Relaxed structures: In4GaP2As3

One point defect at a time was put into In4GaP2As3: In vacancy (site 2 of 4); In vacancy (site 4 of 4). The perfect cell has 30 atoms. Its lattice was held, and the atoms relaxed.

In4GaP2As3 (Cm), relaxed in PBEsol (VASP):
{"group": "Cm", "cell": {"a": 7.251, "b": 4.186, "c": 17.283, "beta": 98.04}, "sites": [["As", "2a", 0.3047, 0.5, 0.4138], ["As", "2a", 0.4011, 0, 0.2035], ["As", "2a", 0.4981, 0.5, 0.9943], ["Ga", "2a", 0.1524, 0, 0.457], ["In", "2a", 0.0478, 0.5, 0.6433], ["In", "2a", 0.2534, 0.5, 0.2603], ["In", "2a", 0.3502, 0, 0.0504], ["In", "2a", 0.4467, 0.5, 0.8405], ["P", "2a", 0.0972, 0.5, 0.7922], ["P", "2a", 0.1983, 0, 0.5947]]}

A neutral In vacancy (site 2 of 4) in In4GaP2As3 (Cm), 30-atom cell, spin-polarized, relaxed in PBEsol (VASP):
29
Lattice="0 7.251 0 6.2795 3.6255 0 -2.0932 -1.2085 -17.1127" pbc="T T T"
As 0.002 2.4 -17.089
As 4.173 2.428 -17.089
As 2.117 6.056 -17.087
In 0 2.408 -14.432
In 4.179 2.421 -14.432
In 2.103 6.048 -14.426
P -0.001 4.833 -13.573
P 2.092 1.212 -13.547
P 4.189 4.831 -13.547
In 2.093 1.212 -10.963
In -0.001 4.833 -10.982
In 4.19 4.832 -10.963
P 2.091 3.638 -10.112
P 0.009 7.243 -10.112
P 4.18 7.247 -10.115
Ga 2.088 3.659 -7.705
Ga 0.027 7.23 -7.705
Ga 4.153 7.232 -7.709
As -0.006 2.415 -6.995
As 4.181 9.664 -6.995
As 2.091 6.041 -6.845
In -0.005 2.419 -4.298
In 4.186 9.663 -4.298
As 3.807 5.044 -3.655
As 0.386 5.057 -3.662
As 2.086 8.026 -3.655
In 0.028 4.85 -1.037
In 4.168 4.85 -1.029
In 2.098 8.435 -1.029

A neutral In vacancy (site 4 of 4) in In4GaP2As3 (Cm), 30-atom cell, spin-polarized, relaxed in PBEsol (VASP):
29
Lattice="0 7.251 0 6.2795 3.6255 0 -2.0932 -1.2085 -17.1127" pbc="T T T"
As 0 2.414 -17.015
As 4.184 2.418 -17.015
As 2.09 6.041 -16.522
In 0.007 2.415 -14.32
In 4.188 2.424 -14.32
P 0.155 4.923 -13.69
P 4.031 4.932 -13.688
P 2.1 8.276 -13.688
In 0.012 4.841 -11.153
In 4.179 4.842 -11.152
In 2.097 8.449 -11.152
P -0.002 0.004 -10.245
P 2.096 3.622 -10.245
P 4.193 7.255 -10.237
Ga -0.007 0.004 -7.879
Ga 2.093 3.618 -7.879
Ga 4.193 7.255 -7.869
As 0.004 2.414 -7.083
As 4.185 2.422 -7.083
As 2.089 6.04 -7.102
In 0.002 2.413 -4.422
In 4.184 2.421 -4.422
In 2.085 6.038 -4.437
As -0.012 4.827 -3.421
As 4.18 4.847 -3.424
As 2.101 8.447 -3.424
In 4.184 4.979 -0.75
In 2.218 8.384 -0.75
In 6.153 8.386 -0.745
